Relaxed structures: Ga8Se7S

Biaxial strain was applied to Ga8Se7S in the (0001) plane. Positive strain is tensile. The atoms and the rest of the lattice relaxed, so that the only stress is the imposed one.

Ga8Se7S (P3m1), -1% biaxial strain in the (0001) plane, relaxed in PBE+D3(BJ) (VASP):
{"group": "P3m1", "cell": {"a": 3.714, "c": 31.755}, "sites": [["Ga", "1b", "1/3", "2/3", 0.0397], ["Ga", "1b", "1/3", "2/3", 0.4594], ["Ga", "1b", "1/3", "2/3", 0.5362], ["Ga", "1b", "1/3", "2/3", 0.9628], ["Ga", "1c", "2/3", "1/3", 0.2144], ["Ga", "1c", "2/3", "1/3", 0.2914], ["Ga", "1c", "2/3", "1/3", 0.7109], ["Ga", "1c", "2/3", "1/3", 0.7878], ["S", "1a", 0, 0, 0.3239], ["Se", "1a", 0, 0, 0.1765], ["Se", "1a", 0, 0, 0.673], ["Se", "1a", 0, 0, 0.8258], ["Se", "1c", "2/3", "1/3", 0.0777], ["Se", "1c", "2/3", "1/3", 0.4215], ["Se", "1c", "2/3", "1/3", 0.5742], ["Se", "1c", "2/3", "1/3", 0.9249]]}

Ga8Se7S (P3m1), -0.5% biaxial strain in the (0001) plane, relaxed in PBE+D3(BJ) (VASP):
{"group": "P3m1", "cell": {"a": 3.733, "c": 31.661}, "sites": [["Ga", "1b", "1/3", "2/3", 0.0398], ["Ga", "1b", "1/3", "2/3", 0.4592], ["Ga", "1b", "1/3", "2/3", 0.5363], ["Ga", "1b", "1/3", "2/3", 0.9627], ["Ga", "1c", "2/3", "1/3", 0.2143], ["Ga", "1c", "2/3", "1/3", 0.2916], ["Ga", "1c", "2/3", "1/3", 0.7108], ["Ga", "1c", "2/3", "1/3", 0.7879], ["S", "1a", 0, 0, 0.3238], ["Se", "1a", 0, 0, 0.1765], ["Se", "1a", 0, 0, 0.673], ["Se", "1a", 0, 0, 0.8258], ["Se", "1c", "2/3", "1/3", 0.0776], ["Se", "1c", "2/3", "1/3", 0.4215], ["Se", "1c", "2/3", "1/3", 0.5741], ["Se", "1c", "2/3", "1/3", 0.9249]]}

Ga8Se7S (P3m1), +0.5% biaxial strain in the (0001) plane, relaxed in PBE+D3(BJ) (VASP):
{"group": "P3m1", "cell": {"a": 3.77, "c": 31.461}, "sites": [["Ga", "1b", "1/3", "2/3", 0.0401], ["Ga", "1b", "1/3", "2/3", 0.4588], ["Ga", "1b", "1/3", "2/3", 0.5365], ["Ga", "1b", "1/3", "2/3", 0.9625], ["Ga", "1c", "2/3", "1/3", 0.2141], ["Ga", "1c", "2/3", "1/3", 0.2919], ["Ga", "1c", "2/3", "1/3", 0.7106], ["Ga", "1c", "2/3", "1/3", 0.7882], ["S", "1a", 0, 0, 0.3238], ["Se", "1a", 0, 0, 0.1766], ["Se", "1a", 0, 0, 0.6731], ["Se", "1a", 0, 0, 0.8258], ["Se", "1c", "2/3", "1/3", 0.0776], ["Se", "1c", "2/3", "1/3", 0.4214], ["Se", "1c", "2/3", "1/3", 0.574], ["Se", "1c", "2/3", "1/3", 0.925]]}

Ga8Se7S (P3m1), +1% biaxial strain in the (0001) plane, relaxed in PBE+D3(BJ) (VASP):
{"group": "P3m1", "cell": {"a": 3.789, "c": 31.357}, "sites": [["Ga", "1b", "1/3", "2/3", 0.0402], ["Ga", "1b", "1/3", "2/3", 0.4586], ["Ga", "1b", "1/3", "2/3", 0.5366], ["Ga", "1b", "1/3", "2/3", 0.9623], ["Ga", "1c", "2/3", "1/3", 0.214], ["Ga", "1c", "2/3", "1/3", 0.2921], ["Ga", "1c", "2/3", "1/3", 0.7105], ["Ga", "1c", "2/3", "1/3", 0.7884], ["S", "1a", 0, 0, 0.3238], ["Se", "1a", 0, 0, 0.1767], ["Se", "1a", 0, 0, 0.6732], ["Se", "1a", 0, 0, 0.8258], ["Se", "1c", "2/3", "1/3", 0.0776], ["Se", "1c", "2/3", "1/3", 0.4214], ["Se", "1c", "2/3", "1/3", 0.5739], ["Se", "1c", "2/3", "1/3", 0.925]]}

Ga8Se7S (P3m1), +1% biaxial strain in the (0001) plane, other dimensions held, relaxed in PBE+D3(BJ) (VASP):
{"group": "P3m1", "cell": {"a": 3.789, "c": 31.556}, "sites": [["Ga", "1b", "1/3", "2/3", 0.04], ["Ga", "1b", "1/3", "2/3", 0.4589], ["Ga", "1b", "1/3", "2/3", 0.5364], ["Ga", "1b", "1/3", "2/3", 0.9625], ["Ga", "1c", "2/3", "1/3", 0.2141], ["Ga", "1c", "2/3", "1/3", 0.2919], ["Ga", "1c", "2/3", "1/3", 0.7107], ["Ga", "1c", "2/3", "1/3", 0.7882], ["S", "1a", 0, 0, 0.3234], ["Se", "1a", 0, 0, 0.177], ["Se", "1a", 0, 0, 0.6735], ["Se", "1a", 0, 0, 0.8254], ["Se", "1c", "2/3", "1/3", 0.0772], ["Se", "1c", "2/3", "1/3", 0.4218], ["Se", "1c", "2/3", "1/3", 0.5736], ["Se", "1c", "2/3", "1/3", 0.9254]]}
